Relaxed structures: MgHf2O5

Hydrostatic pressure was applied to MgHf2O5. The atoms and the lattice relaxed at each pressure.

MgHf2O5 (Cmcm), at 2.5 GPa, relaxed in PBEsol (VASP):
{"group": "Cmcm", "cell": {"a": 3.919, "b": 10.211, "c": 10.291}, "sites": [["Hf", "8f", 0, 0.1369, 0.5678], ["Mg", "4c", 0, 0.1872, 0.25], ["O", "4c", 0, 0.2284, 0.75], ["O", "8f", 0, 0.0492, 0.1141], ["O", "8f", 0, 0.3064, 0.067]]}

MgHf2O5 (Cmcm), at 5 GPa, relaxed in PBEsol (VASP):
{"group": "Cmcm", "cell": {"a": 3.903, "b": 10.168, "c": 10.227}, "sites": [["Hf", "8f", 0, 0.1369, 0.568], ["Mg", "4c", 0, 0.1878, 0.25], ["O", "4c", 0, 0.2298, 0.75], ["O", "8f", 0, 0.0494, 0.1147], ["O", "8f", 0, 0.3066, 0.0674]]}

MgHf2O5 (Cmcm), at 7.5 GPa, relaxed in PBEsol (VASP):
{"group": "Cmcm", "cell": {"a": 3.89, "b": 10.127, "c": 10.165}, "sites": [["Hf", "8f", 0, 0.1368, 0.5681], ["Mg", "4c", 0, 0.1885, 0.25], ["O", "4c", 0, 0.2312, 0.75], ["O", "8f", 0, 0.0496, 0.1153], ["O", "8f", 0, 0.3068, 0.0678]]}
